Relaxed structures: MnNi4Co5

A uniaxial stress strained MnNi4Co5 along [1-100]. Positive strain is tensile. The atoms and the rest of the lattice relaxed, so that the only stress is the imposed one.

MnNi4Co5 (P3m1), spin-polarized, relaxed in PBEsol:
{"group": "P3m1", "cell": {"a": 2.451, "c": 19.856}, "sites": [["Co", "1b", "1/3", "2/3", 0.251], ["Co", "1b", "1/3", "2/3", 0.6487], ["Co", "1b", "1/3", "2/3", 0.8481], ["Co", "1c", "2/3", "1/3", 0.5487], ["Co", "1c", "2/3", "1/3", 0.7487], ["Mn", "1b", "1/3", "2/3", 0.453], ["Ni", "1b", "1/3", "2/3", 0.0499], ["Ni", "1c", "2/3", "1/3", 0.1516], ["Ni", "1c", "2/3", "1/3", 0.3525], ["Ni", "1c", "2/3", "1/3", 0.9481]]}

MnNi4Co5 (P3m1), -3% uniaxial strain along [1-100], spin-polarized, relaxed in PBEsol:
{"group": "Cm", "cell": {"a": 4.117, "b": 2.486, "c": 19.949, "beta": 90.02}, "sites": [["Co", "2a", 0.1706, 0.5, 0.5487], ["Co", "2a", 0.171, 0.5, 0.7487], ["Co", "2a", 0.3284, 0, 0.6487], ["Co", "2a", 0.329, 0, 0.251], ["Co", "2a", 0.3293, 0, 0.8481], ["Mn", "2a", 0.3303, 0, 0.4529], ["Ni", "2a", 0.171, 0.5, 0.3525], ["Ni", "2a", 0.1712, 0.5, 0.9481], ["Ni", "2a", 0.1712, 0.5, 0.1515], ["Ni", "2a", 0.328, 0, 0.0498]]}

MnNi4Co5 (P3m1), -1.5% uniaxial strain along [1-100], spin-polarized, relaxed in PBEsol:
{"group": "Cm", "cell": {"a": 4.181, "b": 2.466, "c": 19.907, "beta": 90.01}, "sites": [["Co", "2a", 0.1684, 0.5, 0.5487], ["Co", "2a", 0.1686, 0.5, 0.7487], ["Co", "2a", 0.3312, 0, 0.6487], ["Co", "2a", 0.3314, 0, 0.251], ["Co", "2a", 0.3314, 0, 0.848], ["Mn", "2a", 0.3318, 0, 0.453], ["Ni", "2a", 0.1687, 0.5, 0.3525], ["Ni", "2a", 0.1688, 0.5, 0.9481], ["Ni", "2a", 0.1689, 0.5, 0.1515], ["Ni", "2a", 0.331, 0, 0.0498]]}

MnNi4Co5 (P3m1), +1.5% uniaxial strain along [1-100], spin-polarized, relaxed in PBEsol:
{"group": "Cm", "cell": {"a": 4.308, "b": 2.438, "c": 19.798, "beta": 90.0}, "sites": [["Co", "2a", 0.1648, 0.5, 0.6487], ["Co", "2a", 0.1648, 0.5, 0.2509], ["Co", "2a", 0.165, 0.5, 0.8481], ["Co", "2a", 0.3349, 0, 0.5487], ["Co", "2a", 0.335, 0, 0.7487], ["Mn", "2a", 0.1653, 0.5, 0.4529], ["Ni", "2a", 0.1648, 0.5, 0.0499], ["Ni", "2a", 0.335, 0, 0.3524], ["Ni", "2a", 0.3352, 0, 0.1515], ["Ni", "2a", 0.3353, 0, 0.9481]]}

MnNi4Co5 (P3m1), +3% uniaxial strain along [1-100], spin-polarized, relaxed in PBEsol:
{"group": "Cm", "cell": {"a": 4.372, "b": 2.427, "c": 19.734, "beta": 90.01}, "sites": [["Co", "2a", 0.1629, 0.5, 0.6487], ["Co", "2a", 0.1631, 0.5, 0.2509], ["Co", "2a", 0.1636, 0.5, 0.8482], ["Co", "2a", 0.3365, 0, 0.5486], ["Co", "2a", 0.3366, 0, 0.7488], ["Mn", "2a", 0.164, 0.5, 0.4527], ["Ni", "2a", 0.163, 0.5, 0.0499], ["Ni", "2a", 0.3365, 0, 0.3524], ["Ni", "2a", 0.3369, 0, 0.1515], ["Ni", "2a", 0.337, 0, 0.9482]]}

MnNi4Co5 (P3m1), +3% uniaxial strain along [1-100], other dimensions held, spin-polarized, relaxed in PBEsol:
{"group": "Cm", "cell": {"a": 4.372, "b": 2.451, "c": 19.856, "beta": 90.0}, "sites": [["Co", "2a", 0.1638, 0.5, 0.3513], ["Co", "2a", 0.164, 0.5, 0.7491], ["Co", "2a", 0.1643, 0.5, 0.1519], ["Co", "2a", 0.3357, 0, 0.2512], ["Co", "2a", 0.3358, 0, 0.4514], ["Mn", "2a", 0.1647, 0.5, 0.5472], ["Ni", "2a", 0.164, 0.5, 0.9501], ["Ni", "2a", 0.3357, 0, 0.6475], ["Ni", "2a", 0.336, 0, 0.0519], ["Ni", "2a", 0.336, 0, 0.8484]]}
